Relaxed structures: Ga2AlN2P

Hydrostatic pressure was applied to Ga2AlN2P. The atoms and the lattice relaxed at each pressure.

Ga2AlN2P (P3m1), relaxed in r2SCAN (VASP):
{"group": "P3m1", "cell": {"a": 3.363, "c": 8.458}, "sites": [["Al", "1a", 0, 0, 0.0354], ["Ga", "1b", "1/3", "2/3", 0.6308], ["Ga", "1c", "2/3", "1/3", 0.3311], ["N", "1b", "1/3", "2/3", 0.3992], ["N", "1c", "2/3", "1/3", 0.0967], ["P", "1a", 0, 0, 0.7568]]}

Ga2AlN2P (P3m1), relaxed in rMS-RPBEl (VASP):
{"group": "P3m1", "cell": {"a": 3.381, "c": 8.505}, "sites": [["Al", "1a", 0, 0, 0.0358], ["Ga", "1b", "1/3", "2/3", 0.6305], ["Ga", "1c", "2/3", "1/3", 0.33], ["N", "1b", "1/3", "2/3", 0.4], ["N", "1c", "2/3", "1/3", 0.0969], ["P", "1a", 0, 0, 0.7568]]}

Ga2AlN2P (P3m1), at 5 GPa, relaxed in r2SCAN (VASP):
{"group": "P3m1", "cell": {"a": 3.323, "c": 8.378}, "sites": [["Al", "1a", 0, 0, 0.0356], ["Ga", "1b", "1/3", "2/3", 0.6304], ["Ga", "1c", "2/3", "1/3", 0.331], ["N", "1b", "1/3", "2/3", 0.3987], ["N", "1c", "2/3", "1/3", 0.0963], ["P", "1a", 0, 0, 0.758]]}

Ga2AlN2P (P3m1), at 5 GPa, relaxed in PBEsol (VASP):
{"group": "P3m1", "cell": {"a": 3.303, "c": 8.409}, "sites": [["Al", "1a", 0, 0, 0.0368], ["Ga", "1b", "1/3", "2/3", 0.6278], ["Ga", "1c", "2/3", "1/3", 0.3305], ["N", "1b", "1/3", "2/3", 0.3983], ["N", "1c", "2/3", "1/3", 0.0971], ["P", "1a", 0, 0, 0.7595]]}

Ga2AlN2P (P3m1), at 5 GPa, relaxed in rMS-RPBEl (VASP):
{"group": "P3m1", "cell": {"a": 3.334, "c": 8.423}, "sites": [["Al", "1a", 0, 0, 0.0361], ["Ga", "1b", "1/3", "2/3", 0.6293], ["Ga", "1c", "2/3", "1/3", 0.3308], ["N", "1b", "1/3", "2/3", 0.3991], ["N", "1c", "2/3", "1/3", 0.0968], ["P", "1a", 0, 0, 0.7579]]}

Ga2AlN2P (P3m1), at 10 GPa, relaxed in r2SCAN (VASP):
{"group": "P3m1", "cell": {"a": 3.285, "c": 8.316}, "sites": [["Al", "1a", 0, 0, 0.036], ["Ga", "1b", "1/3", "2/3", 0.6297], ["Ga", "1c", "2/3", "1/3", 0.3307], ["N", "1b", "1/3", "2/3", 0.3982], ["N", "1c", "2/3", "1/3", 0.0961], ["P", "1a", 0, 0, 0.7593]]}

Ga2AlN2P (P3m1), at 10 GPa, relaxed in PBEsol (VASP):
{"group": "P3m1", "cell": {"a": 3.267, "c": 8.34}, "sites": [["Al", "1a", 0, 0, 0.0369], ["Ga", "1b", "1/3", "2/3", 0.6274], ["Ga", "1c", "2/3", "1/3", 0.3302], ["N", "1b", "1/3", "2/3", 0.3978], ["N", "1c", "2/3", "1/3", 0.0969], ["P", "1a", 0, 0, 0.7607]]}

Ga2AlN2P (P3m1), at 10 GPa, relaxed in rMS-RPBEl (VASP):
{"group": "P3m1", "cell": {"a": 3.298, "c": 8.344}, "sites": [["Al", "1a", 0, 0, 0.0362], ["Ga", "1b", "1/3", "2/3", 0.6298], ["Ga", "1c", "2/3", "1/3", 0.3303], ["N", "1b", "1/3", "2/3", 0.3986], ["N", "1c", "2/3", "1/3", 0.0959], ["P", "1a", 0, 0, 0.7592]]}

Ga2AlN2P (P3m1), at 15 GPa, relaxed in r2SCAN (VASP):
{"group": "P3m1", "cell": {"a": 3.251, "c": 8.265}, "sites": [["Al", "1a", 0, 0, 0.0362], ["Ga", "1b", "1/3", "2/3", 0.629], ["Ga", "1c", "2/3", "1/3", 0.3304], ["N", "1b", "1/3", "2/3", 0.3979], ["N", "1c", "2/3", "1/3", 0.0959], ["P", "1a", 0, 0, 0.7606]]}

Ga2AlN2P (P3m1), at 15 GPa, relaxed in PBEsol (VASP):
{"group": "P3m1", "cell": {"a": 3.23, "c": 8.292}, "sites": [["Al", "1a", 0, 0, 0.0371], ["Ga", "1b", "1/3", "2/3", 0.6266], ["Ga", "1c", "2/3", "1/3", 0.3298], ["N", "1b", "1/3", "2/3", 0.3975], ["N", "1c", "2/3", "1/3", 0.0968], ["P", "1a", 0, 0, 0.7622]]}

Ga2AlN2P (P3m1), at 15 GPa, relaxed in rMS-RPBEl (VASP):
{"group": "P3m1", "cell": {"a": 3.259, "c": 8.293}, "sites": [["Al", "1a", 0, 0, 0.0366], ["Ga", "1b", "1/3", "2/3", 0.6284], ["Ga", "1c", "2/3", "1/3", 0.3304], ["N", "1b", "1/3", "2/3", 0.3979], ["N", "1c", "2/3", "1/3", 0.0961], ["P", "1a", 0, 0, 0.7605]]}

Ga2AlN2P (P3m1), at 20 GPa, relaxed in r2SCAN (VASP):
{"group": "P3m1", "cell": {"a": 3.22, "c": 8.219}, "sites": [["Al", "1a", 0, 0, 0.0364], ["Ga", "1b", "1/3", "2/3", 0.6284], ["Ga", "1c", "2/3", "1/3", 0.3301], ["N", "1b", "1/3", "2/3", 0.3976], ["N", "1c", "2/3", "1/3", 0.0958], ["P", "1a", 0, 0, 0.7617]]}

Ga2AlN2P (P3m1), at 20 GPa, relaxed in PBEsol (VASP):
{"group": "P3m1", "cell": {"a": 3.184, "c": 8.295}, "sites": [["Al", "1a", 0, 0, 0.0375], ["Ga", "1b", "1/3", "2/3", 0.6243], ["Ga", "1c", "2/3", "1/3", 0.3285], ["N", "1b", "1/3", "2/3", 0.3975], ["N", "1c", "2/3", "1/3", 0.0974], ["P", "1a", 0, 0, 0.7648]]}

Ga2AlN2P (P3m1), at 20 GPa, relaxed in rMS-RPBEl (VASP):
{"group": "P3m1", "cell": {"a": 3.227, "c": 8.242}, "sites": [["Al", "1a", 0, 0, 0.0369], ["Ga", "1b", "1/3", "2/3", 0.6277], ["Ga", "1c", "2/3", "1/3", 0.3302], ["N", "1b", "1/3", "2/3", 0.3975], ["N", "1c", "2/3", "1/3", 0.0962], ["P", "1a", 0, 0, 0.7616]]}
